Relaxed structures: LiAlO2

The crystal structure of LiAlO2 was changed from P3m1 to P63/mmc or R3m. The composition was held, and the atoms and the lattice relaxed within each structure's symmetry.

LiAlO2 (P63/mmc), unstable to distortion according to a learned potential, relaxed in PBE (VASP):
{"group": "P6_3/mmc", "cell": {"a": 2.896, "c": 11.01}, "sites": [["Al", "2a", 0, 0, 0], ["Li", "2c", "1/3", "2/3", 0.25], ["O", "4f", "1/3", "2/3", 0.0898]]}

LiAlO2 (R3m), unstable to distortion according to a learned potential, relaxed in PBE (VASP):
{"group": "R3m", "cell": {"a": 2.841, "c": 15.492}, "sites": [["Al", "3a", 0, 0, 0.9977], ["Li", "3a", 0, 0, 0.1519], ["O", "3a", 0, 0, 0.2715], ["O", "3a", 0, 0, 0.7379]]}
